Relaxed structures: Sc2IrCu

In Sc2IrCu, every Ir atom was replaced by Ru, Rh or Pd. Each began in the structure of Sc2IrCu, and the atoms and the lattice relaxed within its symmetry.

Sc2IrCu (Fm-3m), relaxed in r2SCAN (our DFT code):
{"group": "Fm-3m", "cell": {"a": 6.443}, "sites": [["Cu", "4b", 0, 0, 0.5], ["Ir", "4a", 0, 0, 0], ["Sc", "8c", 0.25, 0.25, 0.25]]}

Sc2IrCu (Fm-3m), relaxed in PBEsol (our DFT code):
{"group": "Fm-3m", "cell": {"a": 6.395}, "sites": [["Cu", "4b", 0, 0, 0.5], ["Ir", "4a", 0, 0, 0], ["Sc", "8c", 0.25, 0.25, 0.25]]}

Sc2IrCu (Fm-3m), relaxed in optB86b-vdW (VASP):
{"group": "Fm-3m", "cell": {"a": 6.432}, "sites": [["Cu", "4b", 0, 0, 0.5], ["Ir", "4a", 0, 0, 0], ["Sc", "8c", 0.25, 0.25, 0.25]]}

Sc2IrCu (Fm-3m), relaxed in vdW-DF3-opt1 (Quantum ESPRESSO):
{"group": "Fm-3m", "cell": {"a": 6.398}, "sites": [["Cu", "4b", 0, 0, 0.5], ["Ir", "4a", 0, 0, 0], ["Sc", "8c", 0.25, 0.25, 0.25]]}

Sc2IrCu (Fm-3m), relaxed in r2SCAN+SOC (our DFT code):
{"group": "Fm-3m", "cell": {"a": 6.442}, "sites": [["Cu", "4b", 0, 0, 0.5], ["Ir", "4a", 0, 0, 0], ["Sc", "8c", 0.25, 0.25, 0.25]]}

Sc2IrCu (Fm-3m), relaxed in HSE06 (our DFT code):
{"group": "Fm-3m", "cell": {"a": 6.459}, "sites": [["Cu", "4b", 0, 0, 0.5], ["Ir", "4a", 0, 0, 0], ["Sc", "8c", 0.25, 0.25, 0.25]]}

Sc2IrCu (Fm-3m), relaxed in HISS (our DFT code):
{"group": "Fm-3m", "cell": {"a": 6.45}, "sites": [["Cu", "4b", 0, 0, 0.5], ["Ir", "4a", 0, 0, 0], ["Sc", "8c", 0.25, 0.25, 0.25]]}

Sc2RuCu (Fm-3m), relaxed in vdW-DF3-opt1 (Quantum ESPRESSO):
{"group": "Fm-3m", "cell": {"a": 6.367}, "sites": [["Cu", "4b", 0, 0, 0.5], ["Ru", "4a", 0, 0, 0], ["Sc", "8c", 0.25, 0.25, 0.25]]}

Sc2RuCu (Fm-3m), relaxed in r2SCAN+SOC (our DFT code):
{"group": "Fm-3m", "cell": {"a": 6.419}, "sites": [["Cu", "4b", 0, 0, 0.5], ["Ru", "4a", 0, 0, 0], ["Sc", "8c", 0.25, 0.25, 0.25]]}

Sc2RuCu (Fm-3m), relaxed in HSE06 (our DFT code):
{"group": "Fm-3m", "cell": {"a": 6.433}, "sites": [["Cu", "4b", 0, 0, 0.5], ["Ru", "4a", 0, 0, 0], ["Sc", "8c", 0.25, 0.25, 0.25]]}

Sc2RuCu (Fm-3m), relaxed in HISS (our DFT code):
{"group": "Fm-3m", "cell": {"a": 6.429}, "sites": [["Cu", "4b", 0, 0, 0.5], ["Ru", "4a", 0, 0, 0], ["Sc", "8c", 0.25, 0.25, 0.25]]}

Sc2RhCu (Fm-3m), relaxed in r2SCAN (our DFT code):
{"group": "Fm-3m", "cell": {"a": 6.451}, "sites": [["Cu", "4b", 0, 0, 0.5], ["Rh", "4a", 0, 0, 0], ["Sc", "8c", 0.25, 0.25, 0.25]]}

Sc2RhCu (Fm-3m), relaxed in PBEsol (our DFT code):
{"group": "Fm-3m", "cell": {"a": 6.4}, "sites": [["Cu", "4b", 0, 0, 0.5], ["Rh", "4a", 0, 0, 0], ["Sc", "8c", 0.25, 0.25, 0.25]]}

Sc2RhCu (Fm-3m), relaxed in vdW-DF3-opt1 (Quantum ESPRESSO):
{"group": "Fm-3m", "cell": {"a": 6.4}, "sites": [["Cu", "4b", 0, 0, 0.5], ["Rh", "4a", 0, 0, 0], ["Sc", "8c", 0.25, 0.25, 0.25]]}

Sc2RhCu (Fm-3m), relaxed in r2SCAN+SOC (our DFT code):
{"group": "Fm-3m", "cell": {"a": 6.451}, "sites": [["Cu", "4b", 0, 0, 0.5], ["Rh", "4a", 0, 0, 0], ["Sc", "8c", 0.25, 0.25, 0.25]]}

Sc2RhCu (Fm-3m), relaxed in HSE06 (our DFT code):
{"group": "Fm-3m", "cell": {"a": 6.471}, "sites": [["Cu", "4b", 0, 0, 0.5], ["Rh", "4a", 0, 0, 0], ["Sc", "8c", 0.25, 0.25, 0.25]]}

Sc2RhCu (Fm-3m), relaxed in HISS (our DFT code):
{"group": "Fm-3m", "cell": {"a": 6.463}, "sites": [["Cu", "4b", 0, 0, 0.5], ["Rh", "4a", 0, 0, 0], ["Sc", "8c", 0.25, 0.25, 0.25]]}

Sc2PdCu (Fm-3m), relaxed in r2SCAN (our DFT code):
{"group": "Fm-3m", "cell": {"a": 6.538}, "sites": [["Cu", "4b", 0, 0, 0.5], ["Pd", "4a", 0, 0, 0], ["Sc", "8c", 0.25, 0.25, 0.25]]}

Sc2PdCu (Fm-3m), relaxed in PBEsol (our DFT code):
{"group": "Fm-3m", "cell": {"a": 6.484}, "sites": [["Cu", "4b", 0, 0, 0.5], ["Pd", "4a", 0, 0, 0], ["Sc", "8c", 0.25, 0.25, 0.25]]}

Sc2PdCu (Fm-3m), relaxed in optB86b-vdW (VASP):
{"group": "Fm-3m", "cell": {"a": 6.521}, "sites": [["Cu", "4b", 0, 0, 0.5], ["Pd", "4a", 0, 0, 0], ["Sc", "8c", 0.25, 0.25, 0.25]]}

Sc2PdCu (Fm-3m), relaxed in vdW-DF3-opt1 (Quantum ESPRESSO):
{"group": "Fm-3m", "cell": {"a": 6.48}, "sites": [["Cu", "4b", 0, 0, 0.5], ["Pd", "4a", 0, 0, 0], ["Sc", "8c", 0.25, 0.25, 0.25]]}

Sc2PdCu (Fm-3m), relaxed in r2SCAN+SOC (our DFT code):
{"group": "Fm-3m", "cell": {"a": 6.537}, "sites": [["Cu", "4b", 0, 0, 0.5], ["Pd", "4a", 0, 0, 0], ["Sc", "8c", 0.25, 0.25, 0.25]]}

Sc2PdCu (Fm-3m), relaxed in HSE06 (our DFT code):
{"group": "Fm-3m", "cell": {"a": 6.568}, "sites": [["Cu", "4b", 0, 0, 0.5], ["Pd", "4a", 0, 0, 0], ["Sc", "8c", 0.25, 0.25, 0.25]]}

Sc2PdCu (Fm-3m), relaxed in HISS (our DFT code):
{"group": "Fm-3m", "cell": {"a": 6.572}, "sites": [["Cu", "4b", 0, 0, 0.5], ["Pd", "4a", 0, 0, 0], ["Sc", "8c", 0.25, 0.25, 0.25]]}
